WAg3 (I4/mmm)

This crystal was built from WPt3 (I4/mmm) by replacing Pt by Ag.

Method
GPAW relaxed the cell in PBE, with GPAW's PBE PAW data sets, plane waves to 500 eV, Gaussian smearing of 0.1 eV. A copy was also relaxed with the machine-learned potential SevenNet-l3i5.

Computing times, on virtual CPUs of a shared server
Method | k-points | One run
PBE (GPAW) | 13×13×13 | 2.2 min on 4 CPUs
revTPSS (VASP) | 13×13×13 | not given
SevenNet-l3i5 | n/a | under 1 s on 1 CPU
One run is the wall time to compute the 4-atom cell from scratch, at fixed geometry with those k-points, plus any analysis of its bands, orbitals and charges, which differs between methods.

The density of states is a broadened average over interpolated bands, and can be 20% or more from the value at the Fermi level itself. The Fermi velocity is from interpolated bands, which at times puts it 10 to 20% too low.

Properties
Property | Method and value
Formation energy (eV/atom) | PBE gives 0.839, SevenNet-l3i5 gives 0.844
Volume per atom (Å³) | PBE gives 17.00, SevenNet-l3i5 gives 17.45
Bulk modulus (GPa) | SevenNet-l3i5 gives 133
Density of states at E_F (states/eV per atom) | PBE gives 0.98
Mean Fermi velocity (10⁵ m/s) | PBE gives 2.2

It has no band gap in PBE, and the states at the Fermi level are mainly W d and Ag d.

Stability
At 0 K, SevenNet-l3i5 finds no imaginary vibration in a supercell of 32 atoms. In PBE it is unstable against its elements.

Structure
Tetragonal, I4/mmm (No. 139), with a = 4.230 Å, c = 7.600 Å
W 2a (0, 0, 0)
Ag 4d (0, 1/2, 1/4), 2b (0, 0, 1/2)